Relaxed structures: Ni2GaAs

Films of Ni2GaAs with (010) faces were cut to different thicknesses. Each has the bulk's composition, and bare surfaces. Indices refer to the conventional cell of the ordered crystal (Pmc21). The in-plane lattice was held at the bulk's, and all atoms relaxed.

The (010) surface of Ni2GaAs (Pmc21), 5.7 Å film, relaxed in PBEsol (VASP):
8
Lattice="5.2845 0 0 0 3.5154 0 0 0 18.0142" pbc="T T F"
Ni 5.003 1.758 7.043
As 3.636 0 7.055
Ga 1.757 1.758 8.171
Ni 0.173 0 8.696
Ni 2.815 0 9.319
Ga 4.399 1.758 9.843
As 0.993 0 10.959
Ni 2.361 1.758 10.971

The (010) surface of Ni2GaAs (Pmc21), 11.4 Å film, relaxed in PBEsol (VASP):
16
Lattice="5.2845 0 0 0 3.5154 0 0 0 23.6894" pbc="T T F"
Ni 4.958 1.758 6.989
As 3.591 0 7.068
Ga 1.707 1.758 8.111
Ni 0.116 0 8.669
Ni 2.743 0 9.344
Ga 4.317 1.758 9.83
As 1.049 0 10.892
Ni 2.656 1.758 11.517
Ni 0.014 1.758 12.173
As 3.691 0 12.798
Ga 1.674 1.758 13.86
Ni 0.101 0 14.346
Ni 2.759 0 15.02
Ga 4.35 1.758 15.578
As 0.949 0 16.621
Ni 2.316 1.758 16.701

The (010) surface of Ni2GaAs (Pmc21), 17.0 Å film, relaxed in PBEsol (VASP):
24
Lattice="5.2845 0 0 0 3.5154 0 0 0 29.3647" pbc="T T F"
Ni 4.935 1.758 6.987
As 3.568 0 7.052
Ga 1.688 1.758 8.103
Ni 0.097 0 8.66
Ni 2.727 0 9.332
Ga 4.297 1.758 9.815
As 1.031 0 10.878
Ni 2.638 1.758 11.503
Ni 5.279 1.758 12.16
As 3.682 0 12.783
Ga 1.669 1.758 13.825
Ni 0.094 0 14.337
Ni 2.736 0 15.027
Ga 4.312 1.758 15.54
As 1.039 0 16.582
Ni 2.637 1.758 17.205
Ni 5.281 1.758 17.862
As 3.673 0 18.487
Ga 1.655 1.758 19.55
Ni 0.085 0 20.033
Ni 2.74 0 20.705
Ga 4.331 1.758 21.261
As 0.926 0 22.313
Ni 2.293 1.758 22.378
